Relaxed structures: Sn3ZnO4

In Sn3ZnO4, a fraction x of the Zn atoms was replaced by Mg. Every composition used one cell of 16 atoms with 2 of these sites, and the atoms and the lattice relaxed.

Sn3ZnO4 (P-1), relaxed in PBEsol (VASP):
{"group": "P-1", "cell": {"a": 5.943, "b": 5.985, "c": 7.946, "alpha": 88.46, "beta": 88.33, "gamma": 76.03}, "sites": [["O", "2i", 0.0902, 0.3676, 0.3684], ["O", "2i", 0.1194, 0.3636, 0.8827], ["O", "2i", 0.3743, 0.1188, 0.127], ["O", "2i", 0.3827, 0.162, 0.6198], ["Sn", "2i", 0.0044, 0.2596, 0.6347], ["Sn", "2i", 0.0112, 0.7466, 0.8745], ["Sn", "2i", 0.4967, 0.2548, 0.8795], ["Zn", "2i", 0.4139, 0.1624, 0.3697]]}
